Relaxed structures: GaAlN2

A uniaxial stress strained GaAlN2 along [001]. Positive strain is tensile. The atoms and the rest of the lattice relaxed, so that the only stress is the imposed one.

GaAlN2 (P4/mmm), relaxed in PBE (VASP):
{"group": "P4/mmm", "cell": {"a": 2.953, "c": 4.18}, "sites": [["Al", "1b", 0, 0, 0.5], ["Ga", "1c", 0.5, 0.5, 0], ["N", "1a", 0, 0, 0], ["N", "1d", 0.5, 0.5, 0.5]]}

GaAlN2 (P4/mmm), -1% uniaxial strain along [001], relaxed in PBE (VASP):
{"group": "P4/mmm", "cell": {"a": 2.963, "c": 4.138}, "sites": [["Al", "1b", 0, 0, 0.5], ["Ga", "1c", 0.5, 0.5, 0], ["N", "1a", 0, 0, 0], ["N", "1d", 0.5, 0.5, 0.5]]}

GaAlN2 (P4/mmm), -2% uniaxial strain along [001], relaxed in PBE (VASP):
{"group": "P4/mmm", "cell": {"a": 2.973, "c": 4.096}, "sites": [["Al", "1b", 0, 0, 0.5], ["Ga", "1c", 0.5, 0.5, 0], ["N", "1a", 0, 0, 0], ["N", "1d", 0.5, 0.5, 0.5]]}

GaAlN2 (P4/mmm), -3% uniaxial strain along [001], relaxed in PBE (VASP):
{"group": "P4/mmm", "cell": {"a": 2.984, "c": 4.054}, "sites": [["Al", "1b", 0, 0, 0.5], ["Ga", "1c", 0.5, 0.5, 0], ["N", "1a", 0, 0, 0], ["N", "1d", 0.5, 0.5, 0.5]]}

GaAlN2 (P4/mmm), -3% uniaxial strain along [001], other dimensions held, relaxed in PBE (VASP):
{"group": "P4/mmm", "cell": {"a": 2.953, "c": 4.054}, "sites": [["Al", "1b", 0, 0, 0.5], ["Ga", "1c", 0.5, 0.5, 0], ["N", "1a", 0, 0, 0], ["N", "1d", 0.5, 0.5, 0.5]]}
